Crystal record: Zr5Ga (Cmmm)

Zr5Ga was derived from Zr5In (Cmmm) by replacing In by Ga.

r2SCAN: meta-GGA DFT, gave the structure
HSE06: hybrid DFT, relaxed for itself
PBEsol: plane-wave DFT, relaxed for itself
PET-OMat-S: machine-learned potential, relaxed for itself

Computing times, on virtual CPUs of a shared AMD EPYC server
Method | k-points | One run
r2SCAN | 9×9×8 | 78 s on 1 CPU
PBEsol | 9×9×8 | 59 s on 1 CPU
HSE06 | 7×7×7 | 40 s on 6 CPUs
PET-OMat-S | n/a | under 1 s on 1 CPU
One run is the wall time to compute the 6-atom cell from scratch, at fixed geometry with those k-points, plus any analysis of its bands, orbitals and charges, which differs between methods.

HSE06 tends to make a metal's bands too wide and its moments too large, so a GGA is often nearer to measurement. The density of states is a broadened average over interpolated bands, and can be 20% or more from the value at the Fermi level itself. A review of the runs doubts the density of states, as the average over energy may be far from the value at the Fermi level itself, and can even change the other way. A review of the runs doubts the density of states from HSE06, as the k-mesh, or the interpolation on it, may be too coarse.

{"space_group": "Cmmm (No. 65)", "abc_angstrom": [4.382, 13.483, 4.372], "angles": [90, 90, 90], "sites": [["Zr", "2a", 0, 0, 0], ["Zr", "4i", 0, 0.3376, 0], ["Zr", "4j", 0, 0.1612, 0.5], ["Ga", "2c", 0, 0.5, 0.5]]}

Property | r2SCAN | HSE06 | PBEsol | PET-OMat-S
Formation energy (eV/atom) | −0.207 | −0.179 | −0.222 | −0.188
Volume per atom (Å³) | 21.53 | 21.52 | 20.71 | 21.59
Bulk modulus (GPa) | n/a | n/a | 104 | 85
Density of states at E_F (states/eV per atom) | 1.03 | 0.86 | 1.07 | n/a
Shear modulus (GPa) | n/a | n/a | 32 | 28
Debye temperature from elasticity (K) | n/a | n/a | 259 | 247
Highest phonon at Γ (cm⁻¹) | 189 | 193 | 190 | 186

It has no band gap in r2SCAN, and the states at the Fermi level are mainly Zr d. It has none in HSE06 either.

At 0 K, r2SCAN finds no imaginary vibration at the zone centre.